Ca2CoTaO6 (P21/m)

The starting structure is Materials Project mp-1377373.

Method
VASP relaxed the atoms and the lattice in PBE+U, with PBE PAW potentials (O, Ca_pv, Co, Ta_pv), a 520 eV cutoff, Gaussian smearing of 0.05 eV, U = 3.32 eV on Co d and 4×3×4 k-points along the computed cell's own vectors. r2SCAN was run once at that geometry, with no U, from the same starting spins. The spins are collinear and spin–orbit coupling is left out, so no moment has an orbital part. An atom's moment is the part within a sphere round it, so the atoms' moments needn't add up to the cell's. In a test, such moments on V to Ni lay typically 0.2 to 0.4 μB from measured ordered moments. In a test, a search of spin orders like the one below ended with antiparallel spins for three in four known antiferromagnets, and with parallel ones for seven in eight ferromagnets.

Computing times, on virtual CPUs of a shared Intel Xeon server
Method | k-points | Work | Runs | Total CPU time
PBE+U (VASP) | 4×3×4 | 1 cell of 20 atoms, relaxed | 12 | 4.9 h
r2SCAN (VASP) | 4×3×4 | 1 cell of 20 atoms, fixed geometry | 1 | 60 min
A total includes any relaxation, mostly from another method's geometry, and further runs for band edges, spin states, other properties or references, whose cells and meshes can differ.

The PBE+U formation energy is against the pure elements, each relaxed by the same method but with no U on Co. It includes the fitted corrections of Wang et al. (2021) that the Materials Project uses: −0.687 eV for each O and −1.638 eV for each Co. In a test on known compounds, such values lay typically 0.05 eV per atom from measured enthalpies, and over 0.18 in one case of ten. It doesn't show whether the crystal is stable against other compounds.

Results
Property | Method and value
Net spin moment of the 20-atom cell | PBE+U gives 0.00 μB, r2SCAN gives 0.00 μB
Formation energy | PBE+U gives −2.927 eV/atom
Volume | PBE+U gives 11.89 Å³ per atom

In PBE+U the state given has antiparallel spins that cancel, and a gap at the computed k-points. Its spins started with sizes of 4 μB on Co. The crystal was first relaxed from a start with parallel spins, and one other pattern of signs was then tried at that geometry. That lay 137 meV per atom of Co below the first state, so it was relaxed in its turn and is the one given. The first had parallel spins, with a net moment of 8.00 μB for this cell. An order that wasn't tried may lie lower. The same was done from low starting moments on Co, which ended 30 meV per atom higher, with no moment on Co. The relaxation kept the symmetry of the atoms and their starting spins. Any distortions of under 0.02 Å were then averaged out.

Structure
The crystal is monoclinic (P21/m). Its 20-atom cell in JSON:
{"lattice_angstrom": [[5.4793, 0.0, 0.0138], [0.0, 7.6675, 0.0], [-0.0439, 0.0, 5.6592]], "species": ["O", "O", "O", "O", "O", "O", "O", "O", "O", "O", "O", "O", "Ca", "Ca", "Ca", "Ca", "Co", "Co", "Ta", "Ta"], "fractional": [[0.1971, 0.4501, 0.7882], [0.71, 0.5459, 0.6988], [0.8029, 0.5499, 0.2118], [0.29, 0.0459, 0.3012], [0.9022, 0.25, 0.4692], [0.29, 0.4541, 0.3012], [0.71, 0.9541, 0.6988], [0.1971, 0.0499, 0.7882], [0.4189, 0.75, 0.0208], [0.8029, 0.9501, 0.2118], [0.5811, 0.25, 0.9792], [0.0978, 0.75, 0.5308], [0.9862, 0.75, 0.9569], [0.5141, 0.75, 0.4355], [0.4859, 0.25, 0.5645], [0.0138, 0.25, 0.0431], [0.5, 0.0, 0.0], [0.5, 0.5, 0.0], [0.0, 0.0, 0.5], [0.0, 0.5, 0.5]]}

Spin moments in μB, in the same order of atoms:
PBE+U: −0.07 −0.07 −0.07 0.07 0.00 −0.07 0.07 0.07 0.00 0.07 0.00 0.00 0.00 0.00 0.00 0.00 3.03 −3.03 0.03 −0.03
r2SCAN: −0.08 −0.07 −0.08 0.07 0.00 −0.07 0.07 0.08 0.00 0.08 0.00 0.00 0.00 0.00 0.00 0.00 2.98 −2.98 0.03 −0.03